Relaxed structures: Nb3Mo5CN7

One point defect at a time was put into Nb3Mo5CN7: C-on-N antisite (site 3 of 7); Nb vacancy (site 1 of 3); Mo vacancy (site 1 of 5). The perfect cell has 32 atoms. Its lattice was held, and the atoms relaxed.

Nb3Mo5CN7 (Pm), relaxed in r2SCAN:
{"group": "Pm", "cell": {"a": 4.993, "b": 2.891, "c": 11.469, "beta": 90.03}, "sites": [["C", "1a", 0.6682, 0, 0.8677], ["Mo", "1a", 0.0001, 0, 0.2493], ["Mo", "1a", 0.9935, 0, 0.9993], ["Mo", "1a", 0.9999, 0, 0.7511], ["Mo", "1b", 0.4985, 0.5, 0.5008], ["Mo", "1b", 0.5006, 0.5, 0.75], ["N", "1a", 0.3317, 0, 0.1303], ["N", "1a", 0.3334, 0, 0.3721], ["N", "1a", 0.6688, 0, 0.6313], ["N", "1b", 0.1638, 0.5, 0.632], ["N", "1b", 0.1667, 0.5, 0.8686], ["N", "1b", 0.8343, 0.5, 0.1289], ["N", "1b", 0.8358, 0.5, 0.3691], ["Nb", "1a", 0.0001, 0, 0.5003], ["Nb", "1b", 0.5007, 0.5, 0.2507], ["Nb", "1b", 0.5039, 0.5, 0.9985]]}

Nb3Mo5CN7 (Pm), relaxed in PBEsol:
{"group": "Pm", "cell": {"a": 4.962, "b": 2.872, "c": 11.391, "beta": 90.01}, "sites": [["C", "1a", 0.669, 0, 0.1316], ["Mo", "1a", 0.0001, 0, 0.7504], ["Mo", "1a", 0.0002, 0, 0.2493], ["Mo", "1a", 0.997, 0, 0.0009], ["Mo", "1b", 0.499, 0.5, 0.4992], ["Mo", "1b", 0.5005, 0.5, 0.2502], ["N", "1a", 0.3307, 0, 0.8698], ["N", "1a", 0.334, 0, 0.6272], ["N", "1a", 0.668, 0, 0.3695], ["N", "1b", 0.1649, 0.5, 0.3689], ["N", "1b", 0.1659, 0.5, 0.1308], ["N", "1b", 0.835, 0.5, 0.8717], ["N", "1b", 0.8354, 0.5, 0.6301], ["Nb", "1a", 0.9999, 0, 0.4997], ["Nb", "1b", 0.5, 0.5, 0.0012], ["Nb", "1b", 0.5005, 0.5, 0.7494]]}

A neutral C-on-N antisite (site 3 of 7) in Nb3Mo5CN7 (Pm), 32-atom cell, relaxed in r2SCAN:
32
Lattice="-4.993 -2.8911 0.0015 4.993 -2.8911 -0.0015 -0.0035 2.8911 11.4692" pbc="T T T"
Nb 2.473 -4.337 0.012
Mo 0.03 -2.87 0.001
Nb 2.494 -1.446 0.008
Mo 0.03 -0.021 0.001
N -0.832 -4.337 1.532
C -3.339 -2.893 1.516
C 1.654 -2.889 1.514
N -0.831 -1.446 1.506
Mo 0 -2.892 2.857
Mo -2.501 -1.446 2.865
Mo 2.495 -1.446 2.87
Mo 0 0.001 2.857
N 1.655 -2.892 4.227
N -0.82 -1.446 4.226
N 4.175 -1.446 4.226
N 1.655 0.001 4.227
Nb 0.002 -2.893 5.734
Mo -2.503 -1.446 5.723
Mo 2.501 -1.446 5.727
Nb 0.002 0.002 5.734
N -1.67 -2.899 7.188
N -4.174 -1.446 7.232
N 0.828 -1.446 7.226
N -1.67 0.008 7.188
Mo -0.002 -2.894 8.612
Nb -2.5 -1.446 8.596
Nb 2.49 -1.446 8.594
Mo -0.002 0.003 8.612
N 0.818 -1.446 9.996
N -1.658 0 9.979
N 3.335 0 9.977
C 0.811 1.446 10.004

A neutral C-on-N antisite (site 3 of 7) in Nb3Mo5CN7 (Pm), 32-atom cell, relaxed in PBEsol:
32
Lattice="-4.9622 -2.8722 -0.0003 4.9622 -2.8722 0.0003 0.0006 2.8722 11.3912" pbc="T T T"
Nb -2.471 -4.308 0.009
Mo 0.016 -2.86 0.004
Nb -2.486 -1.436 0.01
Mo 0.016 -0.013 0.004
N -0.825 -4.308 1.516
C -3.32 -2.874 1.497
C 1.642 -2.871 1.498
N -0.822 -1.436 1.489
Mo -0.001 -2.873 2.842
Mo -2.483 -1.436 2.847
Mo -0.001 0.001 2.842
Mo 2.48 -1.436 2.854
N 1.65 -2.874 4.209
N -0.819 -1.436 4.206
N 4.145 -1.436 4.208
N 1.65 0.002 4.209
Nb 0.003 -2.873 5.693
Mo -2.481 -1.436 5.684
Mo 2.486 -1.436 5.689
Nb 0.003 0.001 5.693
N -1.66 -2.879 7.133
N -1.66 0.007 7.133
N -4.143 -1.436 7.173
N 0.827 -1.436 7.168
Mo 0.001 -2.874 8.548
Nb -2.48 -1.436 8.535
Nb 2.479 -1.436 8.538
Mo 0.001 0.002 8.548
N 0.815 -1.436 9.933
N -1.639 -0.001 9.912
N 3.323 0.001 9.912
C 0.805 1.436 9.942

A neutral Nb vacancy (site 1 of 3) in Nb3Mo5CN7 (Pm), 32-atom cell, relaxed in r2SCAN:
31
Lattice="-4.993 -2.8911 0.0015 4.993 -2.8911 -0.0015 -0.0035 2.8911 11.4692" pbc="T T T"
Nb 2.468 -4.318 0.029
Mo 0.032 -2.886 0.007
Nb 2.468 -1.454 0.029
Mo -0.004 0.005 0.037
N -0.84 -4.337 1.549
C 1.639 -2.886 1.533
N -0.84 -1.435 1.549
C -3.356 -2.886 1.558
Mo -0.033 -2.886 2.886
Mo -2.505 -1.459 2.903
Mo 2.488 -1.421 2.902
Mo -0.005 0.005 2.973
N 1.642 -2.886 4.229
N -0.854 -1.468 4.254
N 4.139 -1.412 4.252
N 1.674 0.005 4.268
Mo 2.448 -1.564 5.748
Mo -2.545 -1.316 5.749
Nb 0.084 -2.886 5.754
N -1.694 -2.886 7.141
N 0.816 -1.478 7.225
N -4.177 -1.403 7.226
N -1.705 0.005 7.194
Mo -0.016 0.005 8.523
Mo -0.006 -2.886 8.603
Nb -2.517 -1.436 8.582
Nb 2.476 -1.444 8.581
N 0.808 -1.441 9.98
N -1.673 0.005 9.958
N 3.323 0.005 9.984
N 0.808 1.452 9.98

A neutral Nb vacancy (site 1 of 3) in Nb3Mo5CN7 (Pm), 32-atom cell, relaxed in PBEsol:
31
Lattice="-4.9622 -2.8722 -0.0003 4.9622 -2.8722 0.0003 0.0006 2.8722 11.3912" pbc="T T T"
Nb 2.465 -4.294 0.026
Mo 0.011 -2.867 0.009
Mo 4.95 -2.867 0.041
Nb 2.465 -1.44 0.026
N -0.832 -4.308 1.524
C -3.336 -2.867 1.534
C 1.626 -2.867 1.513
N -0.832 -1.426 1.524
Mo -0.03 -2.867 2.869
Mo -2.489 -1.446 2.883
Mo 2.473 -1.415 2.883
Mo -0.006 0.005 2.95
N 1.635 -2.867 4.216
N -0.85 -1.453 4.225
N 4.112 -1.408 4.225
N 1.661 0.005 4.241
Nb 0.05 -2.867 5.713
Mo 2.451 -1.514 5.707
Mo -2.512 -1.348 5.707
N -1.68 -2.867 7.111
N -1.684 0.005 7.133
N 0.816 -1.463 7.172
N -4.146 -1.398 7.172
Mo -0.002 -2.867 8.545
Nb -2.498 -1.426 8.525
Nb 2.464 -1.435 8.526
Mo -0.014 0.005 8.466
N 0.804 -1.431 9.923
N -1.654 0.005 9.897
N 3.31 0.005 9.924
N 0.804 1.441 9.923

A neutral Mo vacancy (site 1 of 5) in Nb3Mo5CN7 (Pm), 32-atom cell, relaxed in r2SCAN:
31
Lattice="-4.993 -2.8911 0.0015 4.993 -2.8911 -0.0015 -0.0035 2.8911 11.4692" pbc="T T T"
Nb 2.469 -4.341 0.033
Mo 0.019 -2.891 0.018
Nb 2.469 -1.441 0.033
Mo -0.001 0 0.174
N -0.813 -4.313 1.451
C -3.312 -2.891 1.525
C 1.666 -2.891 1.541
N -0.813 -1.469 1.451
Mo -0.013 -2.891 2.844
Mo -2.455 -1.458 2.853
Mo 2.538 -1.433 2.851
N 1.673 -2.891 4.178
N -0.835 -1.492 4.348
N 4.158 -1.399 4.347
N 1.735 0 4.329
Nb 0.024 0 5.5
Nb 0.098 -2.891 5.719
Mo 2.442 -1.485 5.716
Mo -2.551 -1.406 5.718
N -1.682 -2.891 7.177
N -4.191 -1.451 7.231
N 0.802 -1.44 7.229
N -1.674 0 7.19
Mo -0.016 -2.891 8.616
Nb -2.518 -1.448 8.589
Nb 2.475 -1.443 8.587
Mo -0.012 0 8.575
N 0.807 -1.445 9.971
N -1.672 0 9.971
N 3.319 0 9.972
N 0.807 1.445 9.971

A neutral Mo vacancy (site 1 of 5) in Nb3Mo5CN7 (Pm), 32-atom cell, relaxed in PBEsol:
31
Lattice="-4.9622 -2.8722 -0.0003 4.9622 -2.8722 0.0003 0.0006 2.8722 11.3912" pbc="T T T"
Mo -0.001 -2.872 0.017
Nb -2.49 -1.44 0.031
Nb 2.472 -1.433 0.031
Mo -0.014 0 0.163
N -0.81 -4.284 1.443
N -0.81 -1.461 1.443
C -3.293 -2.872 1.504
C 1.65 -2.872 1.527
Mo -0.017 -2.872 2.833
Mo -2.451 -1.451 2.842
Mo 2.511 -1.421 2.842
N 1.659 -2.872 4.175
N -0.84 -1.478 4.276
N 4.123 -1.394 4.276
N 1.709 0 4.29
Nb -0.003 0 5.492
Nb 0.038 -2.872 5.68
Mo -2.49 -1.423 5.68
Mo 2.472 -1.449 5.68
N -1.663 -2.872 7.138
N -1.654 0 7.14
N -4.152 -1.439 7.171
N 0.81 -1.433 7.171
Nb -2.493 -1.437 8.533
Nb 2.469 -1.435 8.533
Mo -0.002 0 8.517
Mo -0.003 -2.872 8.559
N 0.809 -1.435 9.916
N -1.649 0 9.905
N 3.315 0 9.913
N 0.809 1.435 9.916
